Relaxed structures from a DFT study of N on S's site in CdS (F-43m)

They can include metastable forms and reference structures, such as a clean host or a free molecule. Learned potentials proposed many of the starting structures, and made any amorphous part.

A periodic cell (Cd27NS26, charge -1), relaxed in r2SCAN:
54
Lattice="-8.8163 0 8.8163 0 8.8163 8.8163 -8.8163 8.8163 0" pbc="T T T"
Cd -8.822 5.912 2.945
Cd -11.721 8.82 2.944
S -4.407 4.409 4.406
S -7.321 7.382 4.373
S -10.246 10.314 4.375
Cd -8.821 8.819 5.846
Cd -8.817 2.95 5.913
Cd -11.752 5.882 5.879
Cd -5.901 5.888 5.876
Cd -14.684 8.819 5.905
Cd -11.752 11.745 5.878
S -4.407 7.348 7.347
S -7.345 10.283 7.338
S -10.281 13.225 7.349
S -7.308 4.368 7.387
S -10.277 7.344 7.351
S -13.255 10.311 7.382
Cd -11.717 2.949 8.814
Cd -8.816 5.848 8.811
Cd -14.686 5.911 8.808
Cd -11.78 8.819 8.809
Cd -5.88 8.823 8.816
Cd -8.813 11.756 8.816
Cd -11.755 14.703 8.839
Cd -17.421 9.033 9.022
Cd -14.904 11.549 9.03
S -10.241 4.368 10.32
S -7.346 7.337 10.284
S -13.255 7.381 10.308
N -16.156 10.28 10.283
S -10.291 10.284 10.285
S -4.398 10.282 10.286
S -13.259 13.187 10.255
S -7.346 13.23 10.285
S -10.248 16.196 10.261
Cd -14.9 9.03 11.544
Cd -17.412 11.55 11.54
Cd -11.75 5.887 11.729
Cd -8.814 8.825 11.75
Cd -11.789 11.764 11.756
Cd -5.88 11.758 11.752
Cd -14.691 14.668 11.754
S -10.281 7.348 13.224
S -13.261 10.253 13.185
S -7.346 10.282 13.233
S -16.19 13.187 13.186
S -10.283 13.214 13.223
S -13.224 16.159 13.22
Cd -11.754 8.849 14.691
Cd -14.69 11.763 14.658
Cd -17.607 14.701 14.69
S -10.244 10.251 16.202
S -13.223 13.213 16.164
S -16.184 16.196 16.196

A periodic cell (Cd27NS26, charge +1), relaxed in r2SCAN:
54
Lattice="-8.8163 0 8.8163 0 8.8163 8.8163 -8.8163 8.8163 0" pbc="T T T"
Cd -11.743 8.812 2.985
Cd -3.139 6.08 3.179
Cd -5.7 8.642 3.24
Cd -8.495 11.444 3.357
S -4.364 4.314 4.367
S -7.435 7.354 4.406
S -10.311 10.217 4.572
Cd -5.835 5.871 5.793
Cd -5.897 0.036 5.931
Cd -11.759 5.891 5.899
Cd -11.804 11.733 6.024
Cd -8.785 14.752 6.029
Cd -8.855 8.753 6.055
Cd -5.817 11.801 6.058
S -7.326 4.391 7.107
S -4.41 7.339 7.283
S -7.327 10.259 7.407
S -10.305 13.243 7.399
S -10.314 7.255 7.497
S -13.374 10.345 7.5
Cd -8.698 5.736 8.749
Cd -2.98 5.917 8.849
Cd -11.778 8.889 8.807
Cd -8.825 11.759 8.831
Cd -5.944 14.721 8.808
Cd -8.832 0.373 8.919
Cd -6.266 2.947 8.923
Cd -5.844 8.779 8.852
N -8.171 2.279 9.948
S -9.446 3.553 9.953
S -13.353 13.203 10.212
S -10.276 16.28 10.218
S -7.338 7.265 10.264
S -13.258 7.375 10.302
S -10.301 10.289 10.301
S -4.335 10.268 10.261
S -7.355 13.233 10.291
Cd -8.772 8.812 11.672
Cd -5.872 11.716 11.664
Cd -11.805 11.83 11.656
Cd -8.884 14.742 11.651
Cd -14.672 14.691 11.8
S -10.352 13.289 13.133
S -10.197 7.3 13.194
S -7.306 10.246 13.151
S -13.24 10.374 13.232
S -13.239 16.182 13.282
S -16.095 13.256 13.389
Cd -8.836 11.779 14.484
Cd -11.753 8.776 14.619
S -10.269 10.261 15.921
S -13.135 13.254 16.312
S -16.215 16.317 16.316
Cd -11.624 11.63 17.554

A periodic cell (Cd27NS26, charge +3, atomic moments summing to 1.3 μB), relaxed in r2SCAN:
54
Lattice="-8.8163 0 8.8163 0 8.8163 8.8163 -8.8163 8.8163 0" pbc="T T T"
Cd -5.925 5.869 0.057
Cd -3.21 6.16 3.258
Cd -5.697 8.636 3.264
Cd -8.838 11.78 3.884
S -4.391 4.343 4.41
S -7.445 7.362 4.429
S -10.452 10.166 4.599
Cd -5.858 5.894 5.828
Cd -8.862 8.775 6.029
Cd -5.835 11.79 6.044
Cd -11.862 11.757 6.06
Cd -8.823 14.805 6.062
S -7.352 4.396 7.196
S -4.432 7.382 7.309
S -10.362 7.28 7.44
S -13.308 10.217 7.43
S -7.359 10.281 7.39
S -10.314 13.246 7.376
Cd -8.51 6.096 8.553
Cd -3.151 11.447 8.567
Cd -5.922 2.982 8.722
Cd -2.984 5.927 8.813
Cd -8.846 11.777 8.829
Cd -5.883 8.819 8.854
Cd -11.749 8.856 8.874
N -7.921 2.047 9.614
S -9.004 3.089 10.069
S -13.3 13.201 10.223
S -10.268 16.239 10.223
S -7.353 7.332 10.333
S -13.273 7.382 10.313
S -10.299 10.302 10.3
S -4.408 10.286 10.333
S -7.379 13.227 10.295
Cd -8.819 8.878 11.736
Cd -11.78 11.809 11.684
Cd -5.932 11.778 11.736
Cd -14.64 14.704 11.728
Cd -8.858 14.733 11.682
Cd -11.776 17.578 11.727
S -10.34 13.284 13.139
S -10.218 7.338 13.233
S -7.332 10.276 13.207
S -13.252 10.392 13.24
S -13.221 16.147 13.225
S -16.044 13.385 13.431
Cd -8.852 11.815 14.506
Cd -11.767 8.824 14.633
Cd -5.873 8.818 14.644
Cd -11.759 14.691 14.669
S -10.272 10.308 16.005
S -16.097 16.245 16.248
S -13.166 13.292 16.265
Cd -8.871 8.861 17.52

A periodic cell (Cd27NS26, atomic moments summing to 0.7 μB), relaxed in r2SCAN:
54
Lattice="-8.8163 0 8.8163 0 8.8163 8.8163 -8.8163 8.8163 0" pbc="T T T"
Cd -2.917 0.013 2.913
Cd -8.82 5.884 2.936
Cd -2.933 5.878 2.944
S -10.201 10.322 4.322
S -4.402 4.387 4.412
S -7.32 7.356 4.379
Cd -5.893 0.01 5.89
Cd -11.75 5.885 5.878
Cd -5.869 5.88 5.883
Cd -0.005 5.877 5.876
Cd -8.798 8.829 5.855
Cd -11.756 11.74 5.877
S -10.295 7.381 7.339
S -7.339 10.289 7.341
S -10.286 13.199 7.347
S -7.347 4.378 7.38
S -4.402 7.345 7.35
S -13.31 10.322 7.429
Cd -14.687 5.884 8.811
Cd -8.827 5.903 8.804
Cd -2.939 5.879 8.815
Cd -11.78 8.832 8.835
Cd -5.878 8.831 8.814
Cd -8.804 11.756 8.824
Cd -17.446 8.954 8.981
Cd -14.919 11.672 9.019
S -10.241 4.372 10.289
S -7.341 7.346 10.287
S -13.257 7.363 10.316
N -16.157 10.211 10.291
S -10.287 10.288 10.29
S -4.403 10.286 10.28
S -13.264 13.188 10.277
S -7.341 13.225 10.285
S -10.244 16.184 10.254
Cd -17.408 11.673 11.546
Cd -14.871 8.943 11.593
Cd -5.881 11.758 11.746
Cd -8.813 8.83 11.751
Cd -11.775 11.751 11.767
Cd -14.675 14.716 11.764
S -10.281 7.343 13.226
S -13.265 10.237 13.182
S -7.347 10.287 13.225
S -16.159 13.196 13.189
S -10.287 13.216 13.222
S -13.204 16.193 13.233
Cd -11.75 8.84 14.695
Cd -8.832 11.748 14.704
Cd -14.673 11.753 14.675
S -10.235 10.239 16.209
S -13.215 13.216 16.162
S -16.185 16.178 16.193
Cd -11.736 11.747 17.617

A periodic cell (Cd27NS26, charge +2, atomic moments summing to 0.6 μB), relaxed in r2SCAN:
54
Lattice="-8.8163 0 8.8163 0 8.8163 8.8163 -8.8163 8.8163 0" pbc="T T T"
Cd -3.194 6.124 3.223
Cd -5.694 8.624 3.228
Cd -8.899 11.872 3.643
S -4.378 4.319 4.385
S -7.454 7.372 4.393
S -10.388 10.203 4.596
Cd -5.868 5.89 5.78
Cd -5.876 0.017 5.895
Cd -11.731 5.864 5.928
Cd -8.845 8.759 6.054
Cd -11.855 11.743 6.068
Cd -5.798 11.779 6.076
Cd -8.793 14.794 6.069
S -7.333 4.388 7.116
S -4.44 7.352 7.279
S -7.349 10.28 7.406
S -10.308 13.245 7.387
S -10.278 7.233 7.508
S -13.336 10.273 7.492
Cd -8.864 0.2 8.782
Cd -6.084 2.978 8.831
Cd -8.59 5.804 8.75
Cd -2.989 5.93 8.817
Cd -5.865 8.798 8.84
Cd -11.729 8.853 8.831
Cd -2.843 11.537 8.767
Cd -8.84 11.773 8.845
Cd -5.904 14.663 8.829
N -8.109 2.213 9.56
S -9.259 3.358 9.916
S -13.328 13.223 10.222
S -10.286 16.268 10.211
S -7.33 7.3 10.31
S -13.256 7.369 10.29
S -10.3 10.294 10.312
S -4.373 10.262 10.297
S -7.363 13.231 10.3
Cd -8.799 8.834 11.709
Cd -5.901 11.731 11.695
Cd -11.799 11.827 11.669
Cd -8.886 14.74 11.653
Cd -14.629 14.73 11.787
Cd -11.769 17.598 11.774
S -10.348 13.29 13.132
S -10.207 7.297 13.212
S -7.309 10.243 13.178
S -13.266 10.383 13.212
S -13.195 16.158 13.3
S -16.045 13.333 13.432
Cd -8.848 11.782 14.474
Cd -11.794 8.788 14.599
S -10.294 10.264 15.912
S -13.095 13.217 16.332
S -16.136 16.27 16.301

A periodic cell (Cd27NS26, atomic moments summing to 0.7 μB), relaxed in r2SCAN:
54
Lattice="-8.8163 0 8.8163 0 8.8163 8.8163 -8.8163 8.8163 0" pbc="T T T"
Cd -5.859 2.946 2.929
Cd -8.814 5.88 2.947
Cd -11.722 8.832 2.946
S -4.4 4.404 4.422
S -7.338 7.381 4.376
S -10.222 10.313 4.367
Cd -11.754 5.875 5.885
Cd -5.877 5.919 5.853
Cd -8.81 8.822 5.875
Cd -11.703 11.759 5.852
S -7.374 4.412 7.345
S -10.281 7.35 7.347
S -7.338 10.293 7.339
S -4.405 7.348 7.356
S -13.211 10.264 7.352
S -10.277 13.229 7.358
Cd -5.748 3.08 8.694
Cd -11.713 2.952 8.814
Cd -14.674 5.909 8.815
Cd -2.901 5.925 8.827
Cd -5.866 8.849 8.815
Cd -8.79 11.771 8.817
Cd -8.843 5.897 8.853
Cd -11.74 8.799 8.855
Cd -17.446 8.98 8.982
S -10.241 4.378 10.323
S -13.243 7.377 10.319
S -7.335 7.358 10.28
S -10.269 10.294 10.285
S -4.383 10.289 10.287
S -13.209 13.23 10.321
S -7.329 13.233 10.289
S -10.233 16.199 10.284
N -16.289 10.134 10.432
Cd -14.848 8.974 11.599
Cd -17.425 11.617 11.577
Cd -11.745 5.883 11.753
Cd -5.9 5.901 11.782
Cd -8.81 8.823 11.753
Cd -11.75 11.721 11.787
S -10.28 7.355 13.227
S -13.26 10.255 13.199
S -7.332 10.284 13.222
S -16.181 13.206 13.194
S -10.28 13.214 13.233
S -13.205 16.166 13.225
Cd -8.802 5.894 14.691
Cd -11.754 8.841 14.697
Cd -8.835 11.716 14.698
Cd -14.687 11.775 14.673
Cd -14.709 17.612 14.692
S -10.243 10.244 16.207
S -13.216 13.217 16.17
S -16.171 16.19 16.197

A periodic cell (Cd27NS26, atomic moments summing to 0.7 μB), relaxed in r2SCAN:
54
Lattice="-8.8163 0 8.8163 0 8.8163 8.8163 -8.8163 8.8163 0" pbc="T T T"
Cd -2.964 5.869 2.936
S -4.435 4.391 4.421
S -7.373 7.364 4.38
S -10.268 10.275 4.367
Cd -2.912 2.926 5.834
Cd -5.915 5.912 5.846
Cd -5.905 11.744 5.848
Cd -8.851 8.802 5.875
Cd -2.954 8.815 5.88
Cd -8.819 14.685 5.874
S -7.408 4.399 7.335
S -10.316 7.322 7.348
S -13.225 10.239 7.329
S -7.371 10.267 7.337
S -10.303 13.208 7.348
S -4.432 7.328 7.351
Cd -5.699 3.127 8.613
Cd -2.915 5.912 8.817
Cd -5.903 8.819 8.811
Cd -2.94 11.74 8.809
Cd -8.82 11.75 8.811
Cd -5.889 14.7 8.812
Cd -8.88 5.867 8.853
Cd -11.77 8.777 8.853
Cd -17.479 8.956 8.979
S -10.282 4.353 10.318
S -7.368 7.329 10.278
S -13.276 7.357 10.314
S -10.297 10.273 10.279
S -4.425 10.264 10.286
S -13.222 13.221 10.316
S -7.365 13.215 10.287
S -10.266 16.18 10.283
N -16.349 10.081 10.47
Cd -14.873 8.947 11.619
Cd -17.486 11.574 11.573
Cd -8.843 8.8 11.749
Cd -5.893 11.749 11.744
Cd -5.938 5.868 11.777
Cd -11.776 11.699 11.784
Cd -8.844 14.683 11.763
Cd -11.769 17.617 11.758
S -10.303 7.329 13.228
S -13.277 10.23 13.202
S -7.365 10.265 13.214
S -16.217 13.171 13.187
S -10.311 13.196 13.228
S -13.243 16.136 13.222
Cd -5.929 8.775 14.68
Cd -8.868 11.697 14.688
Cd -11.791 14.665 14.703
S -10.269 10.226 16.208
S -13.254 13.189 16.167
S -16.2 16.173 16.193

A periodic cell (Cd64NS63, charge -1), relaxed in r2SCAN:
128
Lattice="-11.755 0 11.755 0 11.755 11.755 -11.755 11.755 0" pbc="T T T"
Cd -5.868 2.937 2.936
Cd -8.82 5.89 2.935
Cd -11.756 8.855 2.939
Cd -14.655 11.757 2.938
S -4.404 4.406 4.408
S -7.347 7.35 4.408
S -10.259 10.329 4.363
S -13.179 13.25 4.364
Cd -8.833 8.848 5.846
Cd -11.755 11.757 5.839
Cd -14.662 14.68 5.846
Cd -8.819 2.937 5.887
Cd -11.754 5.882 5.884
Cd -5.879 5.878 5.876
Cd -14.691 8.819 5.875
Cd -17.626 11.757 5.883
S -10.269 7.344 7.348
S -4.407 7.346 7.347
S -13.218 10.288 7.342
S -7.348 10.285 7.343
S -16.162 13.238 7.347
S -10.286 13.223 7.337
S -13.223 16.162 7.343
S -7.346 4.406 7.351
Cd -8.832 5.847 8.848
Cd -14.691 5.874 8.819
Cd -17.634 8.819 8.819
Cd -11.754 8.811 8.812
Cd -5.879 8.82 8.818
Cd -14.699 11.756 8.811
Cd -8.82 11.761 8.805
Cd -17.663 14.679 8.847
Cd -11.752 14.692 8.806
Cd -14.692 17.633 8.818
Cd -11.752 2.938 8.856
Cd -20.57 11.757 8.854
S -10.255 4.36 10.333
S -13.217 7.338 10.292
S -7.347 7.342 10.287
S -16.166 10.288 10.291
S -10.284 10.284 10.284
S -4.404 10.285 10.287
S -19.145 13.25 10.33
S -13.225 13.224 10.285
S -7.346 13.221 10.285
S -16.166 16.162 10.286
S -10.287 16.162 10.286
S -13.223 19.105 10.286
Cd -14.653 2.938 11.758
Cd -11.752 5.839 11.757
Cd -17.626 5.882 11.756
Cd -14.698 8.811 11.756
Cd -8.819 8.809 11.758
Cd -20.57 8.854 11.754
Cd -17.669 11.757 11.754
Cd -11.757 11.754 11.753
Cd -5.866 11.761 11.759
Cd -14.703 14.692 11.758
Cd -8.814 14.697 11.753
Cd -17.664 17.603 11.771
Cd -11.751 17.645 11.759
Cd -14.662 20.604 11.772
Cd -23.295 11.971 11.969
Cd -20.786 14.479 11.971
S -16.161 7.343 13.241
S -10.285 7.338 13.224
S -19.145 10.329 13.25
S -13.225 10.283 13.226
S -7.345 10.283 13.224
N -22.039 13.22 13.224
S -16.173 13.223 13.224
S -10.285 13.222 13.225
S -4.398 13.223 13.226
S -19.148 16.116 13.195
S -13.224 16.163 13.223
S -7.346 16.163 13.226
S -16.163 19.1 13.209
S -10.285 19.111 13.225
S -13.179 22.084 13.199
S -13.176 4.359 13.254
Cd -20.785 11.969 14.479
Cd -23.292 14.479 14.478
Cd -14.661 5.847 14.678
Cd -17.663 8.848 14.676
Cd -11.752 8.809 14.691
Cd -14.705 11.761 14.69
Cd -8.814 11.754 14.696
Cd -17.672 14.694 14.692
Cd -11.757 14.697 14.696
Cd -20.573 17.596 14.691
Cd -14.7 17.638 14.693
Cd -17.627 20.567 14.693
S -19.148 13.194 16.116
S -22.068 16.116 16.116
S -13.223 7.342 16.163
S -16.167 10.285 16.162
S -10.286 10.283 16.165
S -13.224 13.221 16.164
S -7.345 13.224 16.165
S -16.168 16.154 16.157
S -10.284 16.163 16.164
S -19.107 19.094 16.157
S -13.219 19.103 16.159
S -16.157 22.044 16.158
Cd -14.692 8.82 17.631
Cd -17.664 11.773 17.601
Cd -11.751 11.761 17.643
Cd -20.572 14.694 17.593
Cd -14.699 14.693 17.638
Cd -23.493 17.602 17.601
Cd -17.635 17.63 17.63
Cd -20.572 20.566 17.637
S -13.222 10.285 19.106
S -16.162 13.206 19.102
S -10.284 13.223 19.112
S -19.107 16.154 19.097
S -13.217 16.153 19.108
S -22.055 19.099 19.102
S -16.162 19.098 19.102
S -19.106 22.043 19.107
Cd -14.662 11.773 20.603
Cd -17.627 14.693 20.566
Cd -20.572 17.637 20.565
Cd -23.492 20.604 20.602
S -16.156 16.153 22.048
S -19.106 19.103 22.046
S -13.176 13.194 22.088
S -22.065 22.084 22.085

A periodic cell (Cd64NS63, charge +1), relaxed in r2SCAN:
128
Lattice="-11.755 0 11.755 0 11.755 11.755 -11.755 11.755 0" pbc="T T T"
Cd -14.674 11.728 2.954
Cd -3.141 6.082 3.228
Cd -8.47 11.41 3.284
Cd -11.43 14.369 3.301
S -4.361 4.292 4.403
S -7.296 7.321 4.381
S -10.329 10.259 4.417
S -13.216 13.136 4.527
Cd -5.836 5.824 5.853
Cd -8.796 8.768 5.859
Cd -17.638 11.754 5.907
Cd -11.751 11.684 6.018
Cd -14.674 14.644 5.998
Cd -8.747 14.691 6.018
Cd -11.707 17.614 5.998
S -7.286 4.351 7.29
S -10.29 7.343 7.296
S -4.369 7.304 7.309
S -7.323 10.258 7.301
S -13.241 10.212 7.418
S -16.21 13.214 7.43
S -10.248 13.184 7.396
S -13.213 16.149 7.41
Cd -8.707 5.917 8.68
Cd -2.979 11.644 8.682
Cd -5.846 8.784 8.774
Cd -14.704 11.734 8.844
Cd -8.76 11.699 8.838
Cd -8.796 17.643 8.846
Cd -8.842 0.026 8.859
Cd -11.732 8.748 8.857
Cd -17.724 14.664 8.927
Cd -11.728 14.666 8.855
Cd -14.697 17.637 8.87
S -10.213 4.407 10.002
S -7.318 7.334 10.249
S -13.2 7.264 10.325
S -10.26 10.243 10.289
S -16.186 10.277 10.319
S -4.398 10.253 10.251
S -13.214 13.195 10.296
S -7.308 13.196 10.29
S -16.177 16.144 10.308
S -10.26 16.15 10.296
S -13.207 19.114 10.309
S -19.269 13.285 10.433
Cd -11.61 5.751 11.609
Cd -14.642 8.825 11.721
Cd -11.72 11.738 11.745
Cd -17.654 11.822 11.717
Cd -8.8 14.659 11.745
Cd -5.887 17.581 11.721
Cd -8.885 20.592 11.719
Cd -11.776 0.398 11.842
Cd -9.22 2.956 11.842
Cd -8.787 8.772 11.753
Cd -5.835 11.724 11.755
Cd -14.677 14.685 11.752
Cd -17.678 17.595 11.769
Cd -11.747 17.615 11.753
Cd -14.658 20.615 11.771
S -12.42 3.599 12.819
N -11.146 2.325 12.857
S -16.102 7.282 13.178
S -10.272 7.259 13.179
S -19.075 10.255 13.191
S -13.201 10.268 13.217
S -7.322 10.257 13.208
S -16.155 13.21 13.219
S -10.263 13.2 13.223
S -4.323 13.207 13.18
S -19.218 16.093 13.168
S -7.333 16.138 13.216
S -13.217 16.153 13.222
S -16.174 19.108 13.189
S -10.274 19.091 13.219
S -13.158 22.152 13.171
Cd -17.582 8.766 14.635
Cd -11.692 8.791 14.616
Cd -5.854 14.63 14.615
Cd -17.644 14.726 14.603
Cd -11.786 20.582 14.603
Cd -14.681 11.739 14.679
Cd -8.787 11.726 14.681
Cd -11.74 14.68 14.674
Cd -20.544 17.613 14.707
Cd -14.704 17.643 14.655
Cd -8.8 17.622 14.679
Cd -17.62 20.559 14.704
S -16.14 10.232 16.137
S -10.261 10.24 16.127
S -13.217 13.207 16.137
S -7.304 13.198 16.127
S -16.196 16.171 16.108
S -10.27 16.155 16.136
S -13.234 19.133 16.108
S -13.112 7.3 16.161
S -19.078 13.266 16.175
S -19.108 19.103 16.179
S -16.166 22.044 16.18
S -21.956 16.155 16.282
Cd -14.642 8.775 17.611
Cd -17.584 11.734 17.616
Cd -11.733 11.727 17.578
Cd -14.711 14.698 17.556
Cd -8.79 14.673 17.576
Cd -17.621 17.637 17.625
Cd -11.758 17.652 17.555
Cd -14.697 20.56 17.625
Cd -20.57 20.577 17.663
S -13.169 10.223 19.047
S -10.245 13.183 19.018
S -13.256 16.195 18.997
S -16.16 13.228 19.052
S -16.164 19.101 19.11
S -19.123 22.06 19.143
S -19.031 16.179 19.174
S -22.032 19.147 19.187
Cd -11.758 14.697 20.392
Cd -14.679 17.619 20.543
Cd -17.565 14.671 20.613
Cd -17.637 20.576 20.568
Cd -23.48 20.662 20.683
S -13.225 13.149 21.757
S -16.082 16.138 22.08
S -19.095 19.123 22.075
S -22.103 22.205 22.189
Cd -14.57 14.546 23.362

A periodic cell (Cd64NS63, charge +3, atomic moments summing to 1.2 μB), relaxed in r2SCAN:
128
Lattice="-11.755 0 11.755 0 11.755 11.755 -11.755 11.755 0" pbc="T T T"
Cd -5.867 8.804 2.938
Cd -8.799 5.853 2.969
Cd -8.48 11.418 3.319
Cd -3.281 6.224 3.356
Cd -11.77 14.71 3.853
S -7.312 7.325 4.421
S -10.327 10.252 4.449
S -4.395 4.318 4.455
S -13.34 13.073 4.609
Cd -5.88 5.848 5.926
Cd -8.794 8.77 5.91
Cd -2.911 8.816 5.926
Cd -5.832 11.728 5.911
Cd -11.73 11.657 6.052
Cd -14.769 14.666 6.078
Cd -8.718 14.666 6.053
Cd -11.731 17.706 6.078
S -7.309 4.335 7.34
S -10.299 7.334 7.338
S -4.379 7.314 7.358
S -13.256 10.22 7.42
S -7.325 10.259 7.351
S -10.26 13.196 7.402
S -13.207 16.142 7.401
S -16.215 13.161 7.451
Cd -8.719 5.91 8.703
Cd -2.975 11.653 8.704
Cd -17.613 8.796 8.836
Cd -11.737 8.797 8.842
Cd -5.854 8.788 8.832
Cd -5.858 14.674 8.843
Cd -14.691 11.725 8.886
Cd -8.773 11.711 8.86
Cd -17.654 14.668 8.904
Cd -11.735 14.672 8.877
Cd -14.689 17.626 8.876
Cd -8.789 17.629 8.886
Cd -11.731 20.591 8.905
S -10.248 4.386 10.09
S -13.24 7.301 10.302
S -7.334 7.314 10.292
S -16.162 10.245 10.333
S -10.264 10.245 10.311
S -4.381 10.266 10.292
S -19.138 13.164 10.345
S -13.205 13.194 10.314
S -7.31 13.199 10.311
S -16.151 16.131 10.322
S -10.26 16.141 10.313
S -13.196 19.086 10.323
Cd -11.402 6.102 11.432
Cd -3.162 14.34 11.433
Cd -8.819 2.995 11.624
Cd -14.648 8.835 11.78
Cd -8.761 8.816 11.77
Cd -11.718 11.745 11.769
Cd -5.878 11.699 11.769
Cd -17.581 11.758 11.779
Cd -14.658 14.675 11.78
Cd -8.81 14.653 11.768
Cd -17.621 17.607 11.768
Cd -11.739 17.594 11.78
Cd -5.897 17.585 11.78
Cd -8.821 20.517 11.78
Cd -14.671 20.557 11.769
N -10.895 2.074 12.573
S -11.972 3.144 12.965
S -16.145 7.326 13.211
S -19.092 10.271 13.22
S -13.202 10.282 13.24
S -16.131 13.2 13.247
S -10.261 13.195 13.245
S -4.379 13.199 13.249
S -19.15 16.088 13.203
S -13.203 16.138 13.246
S -7.348 16.136 13.238
S -16.152 19.085 13.221
S -10.265 19.065 13.246
S -13.154 22.084 13.202
S -10.264 7.315 13.251
S -7.316 10.251 13.255
Cd -11.736 8.843 14.686
Cd -14.671 11.737 14.724
Cd -8.795 11.732 14.702
Cd -17.597 14.686 14.66
Cd -11.733 14.669 14.7
Cd -5.906 14.674 14.686
Cd -20.489 17.637 14.674
Cd -14.681 17.616 14.682
Cd -17.601 20.539 14.718
Cd -11.749 20.533 14.66
Cd -14.698 23.429 14.674
S -16.174 16.156 16.138
S -13.223 19.108 16.137
S -13.137 7.331 16.211
S -16.144 10.247 16.177
S -10.247 10.242 16.162
S -13.201 13.198 16.169
S -7.306 13.182 16.161
S -19.07 13.262 16.207
S -10.264 16.135 16.168
S -19.08 19.078 16.18
S -16.141 22.016 16.179
S -21.889 16.278 16.366
Cd -11.722 11.723 17.599
Cd -14.705 14.673 17.574
Cd -8.788 14.657 17.597
Cd -17.599 17.621 17.64
Cd -11.737 17.64 17.573
Cd -14.683 20.537 17.639
Cd -20.54 20.555 17.647
Cd -17.617 23.478 17.647
S -13.243 16.177 19.013
S -13.156 10.243 19.097
S -16.154 13.233 19.094
S -10.243 13.176 19.062
S -16.154 19.09 19.115
S -19.07 22.005 19.115
S -19.038 16.193 19.177
S -21.98 19.151 19.206
Cd -11.758 14.694 20.376
Cd -14.671 17.609 20.516
Cd -20.542 23.481 20.535
S -13.208 13.18 21.844
S -16.12 16.176 22.058
S -19.065 19.097 22.088
S -21.982 22.072 22.099
Cd -11.815 11.752 23.376

A periodic cell (Cd64NS63, atomic moments summing to 0.7 μB), relaxed in r2SCAN:
128
Lattice="-11.755 0 11.755 0 11.755 11.755 -11.755 11.755 0" pbc="T T T"
Cd -2.907 0.007 2.915
Cd -11.76 8.822 2.937
Cd -5.903 8.829 2.935
S -13.12 13.251 4.302
S -4.394 4.389 4.401
S -7.343 7.329 4.412
S -10.267 10.305 4.37
Cd -11.741 11.76 5.846
Cd -14.645 14.665 5.824
Cd -5.874 0.007 5.877
Cd -11.756 5.877 5.88
Cd -5.873 5.856 5.88
Cd -14.692 8.825 5.872
Cd -8.818 8.824 5.858
Cd -2.941 8.809 5.875
Cd -5.905 11.758 5.851
S -4.41 7.332 7.346
S -13.222 10.306 7.331
S -7.348 10.276 7.345
S -16.166 13.247 7.345
S -10.282 13.223 7.338
S -13.222 16.144 7.331
S -7.353 4.39 7.359
S -10.278 7.339 7.35
Cd -8.835 0.004 8.841
Cd -8.828 5.85 8.839
Cd -17.637 8.824 8.819
Cd -11.755 8.826 8.801
Cd -5.878 8.809 8.816
Cd -14.701 11.763 8.812
Cd -8.816 11.754 8.809
Cd -11.751 14.689 8.812
Cd -14.702 17.611 8.81
Cd -11.757 20.58 8.834
Cd -17.688 14.665 8.865
S -10.3 4.373 10.325
S -7.353 7.333 10.288
S -13.237 7.366 10.276
S -16.183 10.307 10.292
S -10.287 10.284 10.282
S -4.407 10.277 10.286
S -13.226 13.223 10.284
S -7.346 13.221 10.281
S -16.181 16.143 10.289
S -10.285 16.16 10.282
S -13.232 19.084 10.279
S -19.212 13.25 10.388
Cd -11.772 5.896 11.742
Cd -17.627 5.876 11.755
Cd -20.57 8.822 11.753
Cd -14.712 8.827 11.758
Cd -8.818 8.816 11.753
Cd -17.67 11.761 11.773
Cd -11.757 11.754 11.753
Cd -5.874 11.755 11.75
Cd -14.699 14.689 11.759
Cd -8.816 14.692 11.751
Cd -17.664 17.601 11.764
Cd -11.755 17.631 11.754
Cd -14.671 20.585 11.756
Cd -23.318 11.897 11.921
Cd -20.8 14.603 11.955
S -13.172 4.362 13.219
S -16.161 7.339 13.237
S -10.287 7.346 13.223
S -13.228 10.284 13.224
S -7.346 10.284 13.222
N -22.042 13.155 13.225
S -16.173 13.223 13.228
S -10.287 13.221 13.223
S -4.403 13.224 13.217
S -19.158 16.117 13.226
S -13.228 16.159 13.224
S -7.347 16.16 13.221
S -16.168 19.093 13.209
S -10.287 19.097 13.223
S -13.176 22.071 13.195
S -19.153 10.315 13.251
Cd -20.764 11.895 14.526
Cd -23.287 14.603 14.49
Cd -14.666 5.846 14.679
Cd -11.757 8.816 14.692
Cd -5.862 8.826 14.687
Cd -14.702 11.754 14.694
Cd -8.817 11.754 14.692
Cd -17.659 14.681 14.707
Cd -11.759 14.692 14.694
Cd -5.877 14.69 14.686
Cd -14.702 17.631 14.691
Cd -8.819 17.631 14.691
Cd -20.557 17.652 14.703
S -19.155 13.181 16.113
S -22.03 16.129 16.12
S -13.222 7.333 16.157
S -16.168 10.276 16.161
S -10.287 10.283 16.164
S -13.229 13.22 16.163
S -7.348 13.223 16.161
S -16.173 16.155 16.16
S -10.289 16.16 16.163
S -19.091 19.121 16.17
S -13.228 19.099 16.161
S -16.146 22.062 16.153
Cd -8.821 8.824 17.644
Cd -11.759 11.754 17.635
Cd -20.553 14.683 17.613
Cd -14.704 14.687 17.635
Cd -8.824 14.69 17.632
Cd -23.503 17.605 17.606
Cd -17.63 17.635 17.634
S -13.226 10.276 19.101
S -16.164 13.199 19.101
S -10.293 13.223 19.106
S -19.1 16.158 19.097
S -13.229 16.157 19.103
S -22.053 19.093 19.096
S -16.163 19.113 19.101
S -19.107 22.059 19.114
Cd -14.668 11.758 20.596
Cd -17.626 14.688 20.565
Cd -11.778 14.682 20.586
Cd -20.573 17.632 20.565
Cd -14.697 17.635 20.568
S -16.156 16.155 22.041
S -19.101 19.099 22.04
S -13.173 13.181 22.09
S -22.062 22.06 22.076
Cd -14.671 14.681 23.493
